Relaxed structures: In3B4N7

In In3B4N7 at 2 GPa, every N atom was replaced by P or As. Each began in the structure of In3B4N7, and the atoms and the lattice relaxed at 2 GPa within its symmetry.

In3B4P7 (Cm), at 2 GPa, relaxed in r2SCAN+rVV10:
{"group": "Cm", "cell": {"a": 9.562, "b": 6.876, "c": 9.508, "beta": 119.55}, "sites": [["B", "2a", 0.0695, 0.5, 0.7012], ["B", "2a", 0.283, 0, 0.8545], ["B", "2a", 0.3463, 0.5, 0.5744], ["B", "2a", 0.4431, 0, 0.2964], ["In", "2a", 0.0218, 0, 0.9949], ["In", "2a", 0.1468, 0, 0.4592], ["In", "2a", 0.1889, 0.5, 0.1216], ["P", "2a", 0.0541, 0, 0.7665], ["P", "2a", 0.1187, 0.5, 0.5227], ["P", "2a", 0.2362, 0, 0.2644], ["P", "2a", 0.2434, 0.5, 0.9056], ["P", "2a", 0.3766, 0, 0.7163], ["P", "2a", 0.377, 0.5, 0.4007], ["P", "2a", 0.4281, 0, 0.0883]]}

In3B4P7 (Cm), at 2 GPa, relaxed in rVV10:
{"group": "Cm", "cell": {"a": 9.639, "b": 6.974, "c": 9.587, "beta": 119.58}, "sites": [["B", "2a", 0.0693, 0.5, 0.7008], ["B", "2a", 0.2831, 0, 0.8546], ["B", "2a", 0.3461, 0.5, 0.5744], ["B", "2a", 0.4435, 0, 0.2967], ["In", "2a", 0.0226, 0, 0.9954], ["In", "2a", 0.1466, 0, 0.4597], ["In", "2a", 0.1881, 0.5, 0.1205], ["P", "2a", 0.0542, 0, 0.766], ["P", "2a", 0.1187, 0.5, 0.5226], ["P", "2a", 0.2378, 0, 0.2657], ["P", "2a", 0.2429, 0.5, 0.9042], ["P", "2a", 0.376, 0.5, 0.4009], ["P", "2a", 0.3772, 0, 0.7171], ["P", "2a", 0.4272, 0, 0.0882]]}

In3B4As7 (Cm), at 2 GPa, relaxed in r2SCAN+rVV10:
{"group": "Cm", "cell": {"a": 9.962, "b": 7.003, "c": 9.898, "beta": 119.47}, "sites": [["As", "2a", 0.0537, 0, 0.7676], ["As", "2a", 0.1186, 0.5, 0.5226], ["As", "2a", 0.2343, 0, 0.2663], ["As", "2a", 0.2474, 0.5, 0.9076], ["As", "2a", 0.3751, 0.5, 0.3971], ["As", "2a", 0.3755, 0, 0.7149], ["As", "2a", 0.4293, 0, 0.0883], ["B", "2a", 0.0707, 0.5, 0.7025], ["B", "2a", 0.2828, 0, 0.8542], ["B", "2a", 0.3466, 0.5, 0.5735], ["B", "2a", 0.4421, 0, 0.2961], ["In", "2a", 0.0244, 0, 0.9969], ["In", "2a", 0.1448, 0, 0.4602], ["In", "2a", 0.1881, 0.5, 0.119]]}

In3B4As7 (Cm), at 2 GPa, relaxed in rVV10:
{"group": "Cm", "cell": {"a": 10.113, "b": 7.028, "c": 10.035, "beta": 119.4}, "sites": [["As", "2a", 0.0535, 0, 0.7667], ["As", "2a", 0.1187, 0.5, 0.5226], ["As", "2a", 0.2367, 0, 0.2681], ["As", "2a", 0.2471, 0.5, 0.9056], ["As", "2a", 0.3733, 0.5, 0.3971], ["As", "2a", 0.3761, 0, 0.7158], ["As", "2a", 0.4284, 0, 0.0881], ["B", "2a", 0.0704, 0.5, 0.7018], ["B", "2a", 0.2825, 0, 0.8538], ["B", "2a", 0.3463, 0.5, 0.5738], ["B", "2a", 0.443, 0, 0.2961], ["In", "2a", 0.0261, 0, 0.9985], ["In", "2a", 0.144, 0, 0.4612], ["In", "2a", 0.1871, 0.5, 0.1174]]}
